Relaxed structures: Li3MoO3F3

In Li3MoO3F3, every F atom was replaced by H, Cl or Br. Each began in the structure of Li3MoO3F3, and the atoms and the lattice relaxed within its symmetry.

Li3MoO3F3 (R3), relaxed in HSE06 (VASP):
{"group": "R3", "cell": {"a": 5.057, "c": 13.935}, "sites": [["F", "9b", 0.004, 0.7092, 0.3867], ["Li", "3a", 0, 0, 0.4931], ["Li", "3a", 0, 0, 0.7859], ["Li", "3a", 0, 0, 0.9984], ["Mo", "3a", 0, 0, 0.2771], ["O", "9b", 0.0324, 0.3439, 0.8926]]}

Li3MoO3H3 (R3), relaxed in r2SCAN (VASP):
{"group": "R3", "cell": {"a": 5.137, "c": 12.946}, "sites": [["H", "9b", 0.0004, 0.7609, 0.3817], ["Li", "3a", 0, 0, 0.507], ["Li", "3a", 0, 0, 0.7985], ["Li", "3a", 0, 0, 0.9843], ["Mo", "3a", 0, 0, 0.2763], ["O", "9b", 0.0087, 0.3621, 0.5604]]}

Li3MoO3Cl3 (R3), unstable to distortion according to a learned potential, relaxed in PBEsol (Quantum ESPRESSO):
{"group": "R3", "cell": {"a": 5.685, "c": 15.52}, "sites": [["Cl", "9b", 0.0066, 0.6876, 0.3867], ["Li", "3a", 0, 0, 0.5047], ["Li", "3a", 0, 0, 0.809], ["Li", "3a", 0, 0, 0.9746], ["Mo", "3a", 0, 0, 0.2691], ["O", "9b", 0.0712, 0.3611, 0.8916]]}

Li3MoO3Cl3 (R3), unstable to distortion according to a learned potential, relaxed in r2SCAN (VASP):
{"group": "R3", "cell": {"a": 5.723, "c": 15.622}, "sites": [["Cl", "9b", 0.0063, 0.6863, 0.3872], ["Li", "3a", 0, 0, 0.5015], ["Li", "3a", 0, 0, 0.809], ["Li", "3a", 0, 0, 0.9749], ["Mo", "3a", 0, 0, 0.269], ["O", "9b", 0.0738, 0.3626, 0.8921]]}

Li3MoO3Br3 (R3), unstable to distortion according to a learned potential, relaxed in PBEsol (Quantum ESPRESSO):
{"group": "R3", "cell": {"a": 5.985, "c": 16.214}, "sites": [["Br", "9b", 0.009, 0.6849, 0.3871], ["Li", "3a", 0, 0, 0.4996], ["Li", "3a", 0, 0, 0.8157], ["Li", "3a", 0, 0, 0.9723], ["Mo", "3a", 0, 0, 0.2668], ["O", "9b", 0.0962, 0.3677, 0.8922]]}

Li3MoO3Br3 (R3), unstable to distortion according to a learned potential, relaxed in r2SCAN (VASP):
{"group": "R3", "cell": {"a": 6.069, "c": 16.343}, "sites": [["Br", "9b", 0.018, 0.6756, 0.2791], ["Li", "3a", 0, 0, 0.0255], ["Li", "3a", 0, 0, 0.1857], ["Li", "3a", 0, 0, 0.5035], ["Mo", "3a", 0, 0, 0.7334], ["O", "9b", 0.0392, 0.4324, 0.4408]]}
